Relaxed structures: Hf2SSeTe2

In Hf2SSeTe2, one S atom in 4 was replaced by P, Cl or I. All runs used one cell of 24 atoms, in which the atoms and the lattice relaxed.

P substituting for S in Hf2SSeTe2 (P3m1), 1 in 4, relaxed in PBE+D3(BJ) (VASP):
{"group": "P3m1", "cell": {"a": 7.511, "c": 12.805}, "sites": [["Hf", "1a", 0, 0, 0.7424], ["Hf", "1c", "2/3", "1/3", 0.2363], ["Hf", "3d", 0.1836, 0.3672, 0.2268], ["Hf", "3d", 0.5004, 0.0008, 0.744], ["P", "1a", 0, 0, 0.1564], ["S", "3d", 0.506, 0.0119, 0.121], ["Se", "1c", "2/3", "1/3", 0.6213], ["Se", "3d", 0.1662, 0.3324, 0.6213], ["Te", "1a", 0, 0, 0.3597], ["Te", "1c", "2/3", "1/3", 0.8943], ["Te", "3d", 0.0028, 0.5014, 0.3869], ["Te", "3d", 0.1657, 0.3314, 0.8947]]}

Cl substituting for S in Hf2SSeTe2 (P3m1), 1 in 4, relaxed in PBE+D3(BJ) (VASP):
{"group": "P3m1", "cell": {"a": 7.391, "c": 13.187}, "sites": [["Cl", "1a", 0, 0, 0.1195], ["Hf", "1a", 0, 0, 0.7425], ["Hf", "1c", "2/3", "1/3", 0.2334], ["Hf", "3d", 0.1741, 0.3481, 0.2357], ["Hf", "3d", 0.5001, 0.0002, 0.7432], ["S", "3d", 0.5021, 0.0041, 0.1269], ["Se", "1c", "2/3", "1/3", 0.6225], ["Se", "3d", 0.1666, 0.3332, 0.6225], ["Te", "1a", 0, 0, 0.3744], ["Te", "1c", "2/3", "1/3", 0.8916], ["Te", "3d", 0.0008, 0.5004, 0.3857], ["Te", "3d", 0.1668, 0.3336, 0.8913]]}

I substituting for S in Hf2SSeTe2 (P3m1), 1 in 4, relaxed in PBE+D3(BJ) (VASP):
{"group": "P3m1", "cell": {"a": 7.431, "c": 13.493}, "sites": [["Hf", "1a", 0, 0, 0.7392], ["Hf", "1c", "2/3", "1/3", 0.2397], ["Hf", "3d", 0.1786, 0.3573, 0.2444], ["Hf", "3d", 0.5002, 0.0005, 0.7376], ["I", "1a", 0, 0, 0.1041], ["S", "3d", 0.5029, 0.0058, 0.1365], ["Se", "1c", "2/3", "1/3", 0.6206], ["Se", "3d", 0.1659, 0.3319, 0.621], ["Te", "1a", 0, 0, 0.373], ["Te", "1c", "2/3", "1/3", 0.8833], ["Te", "3d", 0.1683, 0.3366, 0.8824], ["Te", "3d", 0.5007, 0.0014, 0.3915]]}
